Relaxed structures: Ga3AlAs4

The amount of Sn in strained Ga3AlAs4 was varied, by putting it in place of one Ga atom (site 2 of 2) in cells of 32 and 16 atoms. In each cell the atoms and the lattice normal to the strained plane relaxed.

Sn substituting for Ga (site 2 of 2) in Ga3AlAs4 (P-4m2), under +1% of biaxial strain in the (001) plane, 8.33% Sn, relaxed in PBEsol (doubtful):
{"group": "I-4m2", "cell": {"a": 8.132, "c": 22.64}, "sites": [["Al", "2a", 0, 0, 0], ["Al", "2b", 0, 0, 0.5], ["Al", "4f", 0, 0.5, 0.0015], ["As", "8i", 0, 0.2351, 0.1833], ["As", "8i", 0, 0.249, 0.4374], ["As", "8i", 0, 0.2513, 0.6876], ["As", "8i", 0, 0.2519, 0.9391], ["Ga", "2d", 0, 0.5, 0.75], ["Ga", "4e", 0, 0, 0.2516], ["Ga", "16j", 0.2452, 0.2517, 0.6235], ["Sn", "2c", 0, 0.5, 0.25]]}

Sn substituting for Ga (site 2 of 2) in Ga3AlAs4 (P-4m2), under +1% of biaxial strain in the (001) plane, 16.7% Sn, relaxed in PBEsol (doubtful):
{"group": "I-42m", "cell": {"a": 5.75, "c": 22.911}, "sites": [["Al", "4e", 0, 0, 0.2519], ["As", "8i", 0.2347, 0.2347, 0.433], ["As", "8i", 0.2462, 0.2462, 0.1891], ["Ga", "2b", 0, 0, 0.5], ["Ga", "8h", 0, 0.5, 0.1282], ["Sn", "2a", 0, 0, 0]]}
